Orthorhombic Y2CuAgSn from first principles

This crystal was built from Y2Cu2Sn (Cmmm) by replacing 50% of the Cu by Ag in an ordered pattern.

We optimised the atoms and lattice with plane-wave r2SCAN, keeping the symmetry. For comparison we relaxed it with the hybrid HSE06, PBEsol and the machine-learned potential PET-OMAD-S.

Computing times, on virtual CPUs of a shared Intel Xeon server
Method | k-points | One run
r2SCAN | 11×9×9 | 2.1 min on 1 CPU
PBEsol | 11×9×9 | 93 s on 1 CPU
r2SCAN+SOC | 11×9×9 | 3.1 min on 2 CPUs
HSE06 | 9×7×7 | 85 s on 6 CPUs
PET-OMAD-S | n/a | under 1 s on 1 CPU
One run is the wall time to compute the 5-atom cell from scratch, at fixed geometry with those k-points, plus any analysis of its bands, orbitals and charges, which differs between methods.

HSE06 tends to make a metal's bands too wide and its moments too large, so a GGA is often nearer to measurement. The density of states is a broadened average over interpolated bands, and can be 20% or more from the value at the Fermi level itself.

The crystal is orthorhombic (Amm2). Its primitive cell in POSCAR format:
Y2CuAgSn
1.0
0 0 3.6169
-2.2119 -7.0294 0
2.2119 -7.0294 0
Ag Cu Y Sn
1 1 2 1
Direct
0.5 0.7019 0.7019
0.5 0.3011 0.3011
0 0.874 0.874
0 0.1274 0.1274
0.5 0.4955 0.4955

At 0 K, r2SCAN finds no imaginary vibration at the zone centre.

Property | r2SCAN | HSE06 | PBEsol | PET-OMAD-S
Formation energy (eV/atom) | −0.497 | −0.506 | −0.501 | −0.503
Volume per atom (Å³) | 22.49 | 22.73 | 21.72 | 21.55
Bulk modulus (GPa) | n/a | 72 | 78 | 76
Density of states at E_F (states/eV per atom) | 0.68 | 0.55 | 0.72 | n/a
Shear modulus (GPa) | n/a | n/a | 32 | 36
Debye temperature from elasticity (K) | n/a | n/a | 253 | 267
Highest phonon at Γ (cm⁻¹) | 187 | 182 | 192 | 192

It has no band gap in r2SCAN. It has none in HSE06 either.